Relaxed structures from a DFT study of interstitial Ta in GaAs (F-43m)

They can include metastable forms and reference structures, such as a clean host or a free molecule. Learned potentials proposed many of the starting structures, and made any amorphous part.

A periodic cell (As27Ga27Ta, charge +1), relaxed in HSE06:
55
Lattice="-8.502 0 8.502 0 8.502 8.502 -8.502 8.502 0" pbc="T T T"
Ga -2.804 0.03 2.811
Ga -5.668 2.846 2.833
Ga -2.845 5.677 2.842
Ga -8.495 11.343 2.851
As -7.062 7.079 4.218
As -4.25 4.252 4.253
As -9.92 9.934 4.253
Ga -8.546 8.433 5.601
Ga -5.689 0.024 5.693
Ga -2.833 2.845 5.672
Ga -5.657 5.677 5.662
Ga -11.282 5.752 5.685
Ga -8.502 14.182 5.726
Ga -5.935 11.271 5.92
As -7.061 4.24 7.068
As -9.895 7.055 7.12
As -4.208 7.08 7.064
As -12.756 9.933 7.083
As -9.902 12.736 7.101
As -7.182 9.711 7.186
Ga -8.503 0.062 8.5
Ga -8.497 5.589 8.51
Ga -11.413 8.439 8.469
Ga -5.59 8.436 8.547
Ga -14.157 11.343 8.51
Ga -8.51 11.296 8.509
Ga -11.272 14.187 8.501
Ga -5.733 14.184 8.498
As -9.841 9.724 9.845
As -9.942 4.238 9.941
As -12.797 7.078 9.943
As -7.103 7.057 9.905
As -4.243 9.937 9.924
As -15.581 9.959 9.927
As -12.659 12.729 9.888
As -7.1 12.735 9.903
As -9.899 15.63 9.902
Ga -11.092 11.302 11.097
Ga -5.691 5.737 11.311
Ga -8.496 14.19 11.274
Ga -8.464 8.437 11.413
Ga -14.162 8.575 11.352
As -9.875 12.725 12.657
As -9.944 7.077 12.794
As -7.076 9.931 12.757
As -12.761 10.094 12.765
Ta -12.749 12.734 12.771
As -12.75 15.691 12.75
As -15.611 12.719 12.852
Ga -11.347 8.576 14.157
Ga -8.502 11.34 14.161
As -9.927 9.963 15.581
As -12.872 12.717 15.599
As -15.606 15.629 15.602
Ga -11.356 11.354 16.989

A periodic cell (As27Ga27Ta, charge +4, net moment 1 μB), relaxed in DD-RSH-CAM:
55
Lattice="-8.502 0 8.502 0 8.502 8.502 -8.502 8.502 0" pbc="T T T"
Ga -0.141 0.132 0.115
Ga -2.757 2.753 0.085
Ga -5.689 5.681 0.18
Ga -2.725 0.131 2.697
Ga -0.115 2.745 2.719
Ga -5.669 2.841 2.853
Ga -2.871 5.64 2.855
Ga -8.486 5.656 2.855
Ga -5.689 8.455 2.856
As -4.271 4.241 4.254
As -7.085 7.054 4.257
As -9.916 9.911 4.301
Ga -5.684 0.151 5.657
Ga -8.489 2.841 5.67
Ga -2.87 2.841 5.652
Ga -5.679 5.644 5.66
Ga -11.163 5.678 5.652
Ga -0.189 5.68 5.663
Ga -8.487 8.455 5.653
Ga -2.872 8.456 5.67
Ga -5.682 11.124 5.659
As -7.088 4.242 7.067
As -9.906 7.106 7.119
As -4.274 7.055 7.065
As -12.738 9.923 7.106
As -7.126 9.873 7.108
As -9.95 12.714 7.098
Ga -5.69 2.842 8.468
Ga -8.487 5.639 8.468
Ga -2.874 5.657 8.466
Ga -11.336 8.507 8.507
Ga -5.669 8.456 8.466
Ga -8.515 11.323 8.494
As -9.934 4.298 9.909
As -12.724 7.107 9.939
As -7.138 7.11 9.885
As -15.541 9.91 9.925
As -9.935 9.932 9.908
As -4.32 9.915 9.895
As -12.745 12.715 9.891
As -7.119 12.71 9.934
As -9.93 15.513 9.912
Ga -5.679 5.682 11.148
Ga -8.533 8.511 11.309
Ga -11.35 11.324 11.326
As -9.954 7.11 12.704
As -12.734 9.873 12.716
As -7.129 9.924 12.713
As -15.597 12.676 12.749
As -9.909 12.709 12.722
As -12.706 15.57 12.71
Ta -14.183 14.159 14.16
As -9.949 9.916 15.522
As -12.762 12.694 15.579
As -15.637 15.571 15.636

A periodic cell (As27Ga27Ta, charge +3, net moment 2 μB), relaxed in DD-RSH-CAM:
55
Lattice="-8.502 0 8.502 0 8.502 8.502 -8.502 8.502 0" pbc="T T T"
Ga -2.797 2.793 0.02
Ga -5.698 5.682 0.025
Ga -8.489 8.489 0.015
Ga -8.476 5.684 2.807
Ga -11.293 8.5 2.816
Ga -5.681 8.503 2.826
Ga -8.5 11.294 2.822
Ga -5.647 2.834 2.857
Ga -2.832 5.65 2.856
As -4.239 4.244 4.264
As -7.058 7.064 4.261
As -9.921 9.919 4.267
Ga -8.514 8.466 5.607
Ga -8.481 2.791 5.708
Ga -5.648 5.65 5.673
Ga -14.19 8.499 5.711
Ga -11.335 11.336 5.671
Ga -8.503 14.185 5.721
Ga -11.221 5.789 5.774
Ga -5.873 11.242 5.889
As -7.059 4.236 7.083
As -4.232 7.064 7.081
As -12.741 9.92 7.084
As -9.912 12.728 7.093
As -9.84 7.114 7.172
As -7.164 9.769 7.191
Ga -8.492 5.569 8.515
Ga -11.405 8.468 8.495
Ga -5.577 8.467 8.535
Ga -14.186 11.294 8.505
Ga -8.493 11.358 8.516
Ga -11.283 14.185 8.502
As -9.822 9.771 9.845
As -9.923 4.235 9.948
As -12.749 7.063 9.95
As -7.147 7.12 9.858
As -15.584 9.904 9.924
As -4.24 9.921 9.947
As -12.721 12.728 9.931
As -7.069 12.727 9.937
As -9.898 15.584 9.925
Ga -11.115 11.249 11.14
Ga -5.758 5.788 11.247
Ga -8.472 8.468 11.426
As -9.903 12.729 12.748
As -9.924 7.064 12.773
As -7.06 9.919 12.764
As -12.743 9.982 12.768
As -15.577 12.727 12.787
Ta -12.744 12.653 12.769
As -12.742 15.58 12.765
Ga -11.301 8.505 14.205
As -9.896 9.903 15.611
As -12.765 12.726 15.598
As -15.583 15.584 15.609

A periodic cell (As27Ga27Ta, charge +2, net moment 3 μB), relaxed in DD-RSH-CAM:
55
Lattice="-8.502 0 8.502 0 8.502 8.502 -8.502 8.502 0" pbc="T T T"
Ga -2.808 2.797 0.011
Ga -5.683 5.671 0.015
Ga -8.491 8.487 0.013
Ga -8.492 5.671 2.822
Ga -11.302 8.488 2.827
Ga -5.679 8.482 2.826
Ga -8.486 11.298 2.833
Ga -5.652 2.826 2.853
Ga -2.828 5.647 2.853
As -4.24 4.238 4.264
As -7.067 7.057 4.259
As -9.917 9.914 4.263
Ga -8.491 8.484 5.622
Ga -5.653 5.647 5.676
Ga -14.18 8.488 5.703
Ga -2.803 8.484 5.701
Ga -11.33 11.329 5.675
Ga -8.49 14.172 5.707
Ga -11.204 5.788 5.806
Ga -5.784 11.197 5.806
As -7.063 4.225 7.086
As -4.233 7.057 7.09
As -12.743 9.913 7.087
As -9.914 12.738 7.091
As -9.828 7.139 7.18
As -7.139 9.826 7.167
Ga -8.491 5.576 8.515
Ga -11.386 8.484 8.515
Ga -5.593 8.485 8.515
Ga -14.175 11.297 8.517
Ga -8.491 11.368 8.515
Ga -11.298 14.172 8.514
As -7.155 7.143 9.85
As -9.918 4.225 9.946
As -12.747 7.057 9.941
As -9.84 9.826 9.866
As -15.581 9.896 9.927
As -4.237 9.914 9.945
As -12.734 12.739 9.932
As -7.068 12.738 9.94
As -9.901 15.579 9.926
Ga -5.78 5.788 11.223
Ga -11.203 11.197 11.221
Ga -8.491 8.485 11.411
As -9.915 7.057 12.773
As -12.743 9.9 12.765
As -7.064 9.914 12.77
As -15.572 12.739 12.774
Ta -12.743 12.747 12.765
As -9.913 12.741 12.757
As -12.741 15.576 12.767
Ga -8.497 11.299 14.197
As -9.903 9.896 15.606
As -12.751 12.74 15.6
As -15.582 15.58 15.608

A periodic cell (As27Ga27Ta, charge +1, net moment 2 μB), relaxed in DD-RSH-CAM:
55
Lattice="-8.502 0 8.502 0 8.502 8.502 -8.502 8.502 0" pbc="T T T"
Ga -8.49 8.488 0.014
Ga -5.657 2.831 2.848
Ga -2.825 5.649 2.846
Ga -11.294 8.513 2.824
Ga -5.662 8.5 2.844
Ga -8.485 11.299 2.844
As -4.239 4.239 4.265
As -7.07 7.057 4.253
As -9.909 9.914 4.269
Ga -8.495 8.473 5.637
Ga -5.658 5.649 5.68
Ga -14.184 8.512 5.708
Ga -2.82 8.503 5.683
Ga -11.325 11.329 5.681
Ga -8.493 14.164 5.708
Ga -11.25 5.835 5.753
Ga -5.824 11.214 5.788
As -7.067 4.213 7.082
As -4.225 7.057 7.087
As -12.74 9.915 7.096
As -9.906 12.733 7.102
As -9.833 7.105 7.174
As -7.124 9.804 7.176
Ga -8.478 5.573 8.529
Ga -11.373 8.473 8.51
Ga -5.594 8.459 8.536
Ga -14.162 11.303 8.524
Ga -8.485 11.344 8.518
Ga -2.826 11.312 8.488
Ga -11.298 14.162 8.517
Ga -5.67 14.158 8.495
As -9.924 4.212 9.941
As -12.755 7.058 9.937
As -7.106 7.085 9.897
As -9.827 9.801 9.876
As -15.578 9.9 9.931
As -4.235 9.924 9.935
As -12.7 12.716 9.903
As -7.073 12.746 9.934
As -9.902 15.582 9.928
Ga -11.21 11.206 11.187
Ga -5.712 5.768 11.305
Ga -8.512 14.157 11.339
Ga -8.469 8.457 11.409
As -9.95 12.725 12.746
As -9.919 7.058 12.779
As -12.741 9.944 12.764
As -7.074 9.924 12.769
As -15.615 12.72 12.803
Ta -12.756 12.775 12.753
As -12.727 15.669 12.779
Ga -8.52 11.312 14.178
As -9.906 9.897 15.602
As -12.761 12.727 15.561
As -15.581 15.583 15.604

A periodic cell (As27Ga27Ta, net moment 1 μB), relaxed in DD-RSH-CAM:
55
Lattice="-8.502 0 8.502 0 8.502 8.502 -8.502 8.502 0" pbc="T T T"
Ga -2.812 0.019 2.823
Ga -2.838 5.675 2.837
As -7.075 7.075 4.225
As -4.25 4.248 4.252
As -9.914 9.93 4.253
Ga -8.531 8.451 5.62
Ga -5.679 0.015 5.684
Ga -5.664 5.675 5.666
Ga -11.268 5.763 5.701
Ga -11.331 11.339 5.673
Ga -8.486 14.162 5.714
Ga -5.847 11.227 5.835
As -7.068 4.233 7.072
As -9.891 7.072 7.128
As -4.219 7.074 7.078
As -12.755 9.928 7.086
As -9.903 12.736 7.098
As -7.161 9.765 7.167
Ga -8.503 0.048 8.498
Ga -8.498 5.595 8.511
Ga -11.397 8.459 8.488
Ga -5.61 8.453 8.536
Ga -14.148 11.341 8.518
Ga -8.515 11.306 8.516
Ga -11.282 14.174 8.506
Ga -5.717 14.164 8.486
As -9.935 4.229 9.937
As -12.79 7.07 9.929
As -7.114 7.074 9.902
As -9.875 9.785 9.881
As -15.58 9.947 9.927
As -4.242 9.931 9.921
As -7.097 12.737 9.905
As -12.688 12.756 9.885
As -9.902 15.625 9.905
Ga -11.182 11.287 11.181
Ga -5.699 5.754 11.29
Ga -14.163 8.546 11.35
Ga -5.672 11.338 11.331
Ga -8.502 14.178 11.284
Ga -8.482 8.459 11.401
Ga -16.978 11.346 11.365
As -9.88 12.754 12.677
As -9.928 7.069 12.79
As -7.081 9.927 12.761
As -12.77 10.006 12.772
As -15.588 12.735 12.834
Ta -12.743 12.806 12.76
As -12.751 15.689 12.752
Ga -8.517 11.345 14.148
Ga -11.346 8.545 14.161
As -9.927 9.952 15.578
As -12.852 12.73 15.583
As -15.601 15.622 15.599
Ga -11.366 11.354 16.976

A periodic cell (As27Ga27Ta, charge -1), relaxed in DD-RSH-CAM:
55
Lattice="-8.502 0 8.502 0 8.502 8.502 -8.502 8.502 0" pbc="T T T"
Ga -8.447 5.712 2.795
Ga -2.947 5.701 2.889
Ga -8.479 11.237 2.892
As -6.973 7.157 4.102
As -4.256 4.141 4.219
As -9.964 9.851 4.26
Ga -5.545 5.626 5.522
Ga -8.464 8.545 5.543
Ga -8.474 2.944 5.677
Ga -11.25 5.717 5.682
Ga -11.321 11.305 5.694
As -4.143 7.186 6.915
Ta -7.018 7.085 6.999
As -7.019 9.995 6.987
As -9.896 12.773 7.039
As -12.768 9.92 7.087
As -7.339 4.432 7.277
As -9.768 6.889 7.273
Ga -5.736 2.94 8.411
Ga -2.848 5.723 8.389
Ga -11.241 8.469 8.433
Ga -5.564 8.549 8.45
Ga -2.953 11.235 8.422
Ga -8.463 11.332 8.418
Ga -8.963 5.212 8.903
As -7.349 6.88 9.709
As -12.718 7.106 9.84
As -15.573 9.957 9.848
As -9.908 9.968 9.848
As -12.764 12.821 9.819
As -9.896 15.581 9.848
As -4.288 9.863 9.94
As -7.086 12.772 9.85
As -10.33 3.859 10.268
Ga -5.745 5.721 11.193
Ga -8.493 8.47 11.181
Ga -14.103 8.57 11.226
Ga -11.311 11.433 11.238
Ga -5.739 11.314 11.282
Ga -11.337 16.927 11.304
As -12.706 9.996 12.647
As -9.892 7.104 12.657
As -7.143 9.923 12.711
As -15.579 12.78 12.685
As -9.888 12.809 12.699
As -12.774 15.539 12.717
Ga -11.266 8.583 14.036
Ga -8.497 5.686 14.104
Ga -5.655 8.534 14.098
Ga -14.131 11.381 14.078
As -9.898 9.965 15.523
As -12.738 12.784 15.526
As -15.579 15.615 15.525
Ga -8.499 8.531 16.948
Ga -14.161 14.19 16.945

A periodic cell (As27Ga27Ta, charge +5), relaxed in DD-RSH-CAM:
55
Lattice="-8.502 0 8.502 0 8.502 8.502 -8.502 8.502 0" pbc="T T T"
Ga -0.155 0.129 0.134
Ga -2.717 2.692 0.121
Ga -5.675 5.679 0.203
Ga -2.703 0.129 2.686
Ga -0.142 2.687 2.697
Ga -5.667 2.848 2.853
Ga -2.878 5.633 2.859
Ga -8.475 5.654 2.866
Ga -5.686 8.447 2.869
As -4.271 4.237 4.255
As -7.077 7.047 4.265
As -9.918 9.895 4.322
Ga -0.227 5.68 5.649
Ga -5.684 0.213 5.657
Ga -8.489 2.849 5.669
Ga -2.871 2.848 5.654
Ga -5.677 5.634 5.663
Ga -11.14 5.678 5.665
Ga -8.471 8.445 5.657
Ga -2.886 8.45 5.665
Ga -5.685 11.123 5.656
As -7.087 4.238 7.067
As -9.899 7.115 7.129
As -4.279 7.052 7.06
As -12.724 9.934 7.121
As -7.126 9.881 7.109
As -9.952 12.714 7.103
Ga -5.691 2.848 8.468
Ga -8.483 5.632 8.461
Ga -2.882 5.658 8.458
Ga -11.329 8.513 8.514
Ga -5.671 8.45 8.455
Ga -8.512 11.33 8.493
As -9.929 4.3 9.913
As -12.714 7.115 9.947
As -7.154 7.121 9.874
As -15.525 9.895 9.924
As -9.937 9.948 9.904
As -4.333 9.898 9.902
As -12.742 12.714 9.889
As -7.118 12.713 9.934
As -9.928 15.488 9.915
Ga -5.692 5.681 11.111
Ga -8.541 8.521 11.299
Ga -11.351 11.33 11.327
As -9.964 7.121 12.688
As -12.735 9.882 12.715
As -7.143 9.937 12.698
As -15.618 12.715 12.728
As -9.912 12.712 12.721
As -12.747 15.584 12.728
Ta -14.181 14.146 14.163
As -9.942 9.898 15.505
As -12.745 12.71 15.598
As -15.617 15.584 15.596

A periodic cell (As27Ga27Ta, charge +1), relaxed in DD-RSH-CAM:
55
Lattice="-8.502 0 8.502 0 8.502 8.502 -8.502 8.502 0" pbc="T T T"
Ga -2.804 0.031 2.811
Ga -5.669 2.846 2.833
Ga -2.843 5.68 2.84
Ga -8.496 11.343 2.85
As -7.067 7.079 4.221
As -4.251 4.255 4.252
As -9.919 9.933 4.259
Ga -8.546 8.433 5.604
Ga -5.689 0.026 5.693
Ga -2.833 2.846 5.671
Ga -11.282 5.75 5.689
Ga -5.659 5.68 5.663
Ga -8.503 14.181 5.729
Ga -5.929 11.273 5.916
As -7.064 4.245 7.07
As -9.897 7.051 7.119
As -4.214 7.08 7.069
As -12.75 9.933 7.084
As -9.901 12.726 7.104
As -7.173 9.713 7.179
Ga -8.503 0.061 8.5
Ga -8.498 5.591 8.509
Ga -11.411 8.439 8.468
Ga -5.592 8.437 8.549
Ga -14.158 11.342 8.508
Ga -8.51 11.289 8.509
Ga -11.27 14.186 8.499
Ga -5.735 14.183 8.5
As -9.938 4.243 9.939
As -12.794 7.077 9.939
As -7.103 7.053 9.905
As -9.848 9.727 9.851
As -4.248 9.937 9.923
As -15.583 9.958 9.926
As -12.666 12.735 9.892
As -7.102 12.727 9.902
As -9.899 15.632 9.903
Ga -11.095 11.303 11.101
Ga -5.694 5.737 11.307
Ga -8.494 14.188 11.273
Ga -8.463 8.439 11.41
Ga -14.163 8.571 11.352
As -9.88 12.732 12.665
As -9.937 7.077 12.789
As -7.078 9.931 12.753
As -12.76 10.089 12.764
As -15.607 12.727 12.844
Ta -12.75 12.732 12.769
As -12.75 15.685 12.75
Ga -11.345 8.571 14.158
Ga -8.501 11.341 14.162
As -9.925 9.962 15.582
As -12.862 12.726 15.596
As -15.606 15.632 15.602
Ga -11.353 11.354 16.99
